Relaxed structures: Pb2FeTaO6

In Pb2FeTaO6, a fraction x of the Pb atoms was replaced by Sn. Every composition used one cell of 10 atoms with 2 of these sites, and the atoms and the lattice relaxed.

Pb2FeTaO6 (Fm-3m), spin-polarized, not the ground state, relaxed in PBEsol (VASP):
{"group": "Fm-3m", "cell": {"a": 7.975}, "sites": [["Fe", "4b", 0, 0, 0.5], ["O", "24e", 0, 0, 0.2487], ["Pb", "8c", 0.25, 0.25, 0.25], ["Ta", "4a", 0, 0, 0]]}
